Relaxed structures: Hf4ZrN5

One point defect at a time was put into Hf4ZrN5: N vacancy (next to 4 Hf and 2 Zr); N vacancy (next to 5 Hf and 1 Zr). The perfect cell has 30 atoms. Its lattice was held, and the atoms relaxed.

A neutral N vacancy (next to 4 Hf and 2 Zr) in Hf4ZrN5 (I4/m), 30-atom cell, relaxed in r2SCAN (VASP):
{"group": "I4/m", "cell": {"a": 7.157, "c": 13.588}, "sites": [["Hf", "8h", 0.1001, 0.6982, 0], ["Hf", "16i", 0.104, 0.697, 0.3346], ["N", "4e", 0, 0, 0.3327], ["N", "8h", 0.0984, 0.6975, 0.5], ["N", "16i", 0.1043, 0.6917, 0.1686], ["Zr", "2b", 0, 0, 0.5], ["Zr", "4e", 0, 0, 0.1656]]}

A neutral N vacancy (next to 4 Hf and 2 Zr) in Hf4ZrN5 (I4/m), 30-atom cell, relaxed in PBEsol (VASP):
{"group": "I4/m", "cell": {"a": 7.119, "c": 13.517}, "sites": [["Hf", "8h", 0.1028, 0.6943, 0], ["Hf", "16i", 0.1025, 0.6976, 0.3334], ["N", "4e", 0, 0, 0.3333], ["N", "8h", 0.1013, 0.6963, 0.5], ["N", "16i", 0.1033, 0.6945, 0.1672], ["Zr", "2b", 0, 0, 0.5], ["Zr", "4e", 0, 0, 0.1685]]}

A neutral N vacancy (next to 5 Hf and 1 Zr) in Hf4ZrN5 (I4/m), 30-atom cell, relaxed in r2SCAN (VASP):
29
Lattice="0 -7.1566 0 -7.1566 0 0 3.5783 3.5783 -6.7942" pbc="T T T"
N 1.405 -2.871 -6.769
Hf -0.73 -2.149 -6.768
N -2.872 -1.367 -6.76
N 0.022 0.016 -6.769
N -1.406 2.831 -6.766
N -3.556 -3.563 -4.555
N 2.172 -0.748 -4.558
N -2.173 0.707 -4.555
Hf -4.308 1.43 -4.556
N 0.707 2.211 -4.564
Hf -1.442 -4.328 -4.515
Hf 1.454 -2.863 -4.51
N -0.731 -2.185 -4.523
Hf -2.872 -1.417 -4.511
Zr 0.016 0.026 -4.512
Hf 0.721 -5.028 -2.265
N -1.38 -4.291 -2.265
Zr -3.601 -3.586 -2.265
N -5.777 -2.829 -2.265
Hf -0.727 -2.146 -2.265
N -2.848 -1.407 -2.265
Hf -5.007 -0.718 -2.265
N -0.017 -0.019 -2.265
Hf -2.11 0.726 -2.265
Zr -7.14 -7.13 -0.018
Hf -1.442 -4.328 -0.014
Hf -5.702 -2.863 -0.019
N -0.731 -2.185 -0.006
Hf -2.872 -1.417 -0.018

A neutral N vacancy (next to 5 Hf and 1 Zr) in Hf4ZrN5 (I4/m), 30-atom cell, relaxed in PBEsol (VASP):
29
Lattice="0 -7.1189 0 -7.1189 0 0 3.5594 3.5594 -6.7587" pbc="T T T"
N 1.393 -2.853 -6.751
N 0.016 0.003 -6.751
Hf -0.723 -2.137 -6.706
N -2.845 -1.373 -6.745
N -1.403 2.832 -6.748
Hf -4.283 1.422 -4.558
Hf -1.429 -4.302 -4.503
N -3.544 -3.556 -4.514
Hf 1.444 -2.842 -4.5
N -0.724 -2.169 -4.498
Hf -2.856 -1.415 -4.5
N 2.156 -0.727 -4.517
Zr 0.008 0.021 -4.502
N -2.166 0.707 -4.513
N 0.715 2.187 -4.52
Hf 0.689 -4.982 -2.253
N -1.394 -4.278 -2.253
Zr -3.559 -3.533 -2.253
N -5.73 -2.836 -2.253
Hf -0.721 -2.134 -2.253
N -2.844 -1.389 -2.253
Hf -4.994 -0.744 -2.253
N 0.001 -0.003 -2.253
Hf -2.083 0.706 -2.253
Zr -7.111 -7.098 -0.004
Hf -1.429 -4.302 -0.003
Hf -5.675 -2.842 -0.006
N -0.724 -2.169 -0.007
Hf -2.856 -1.415 -0.006
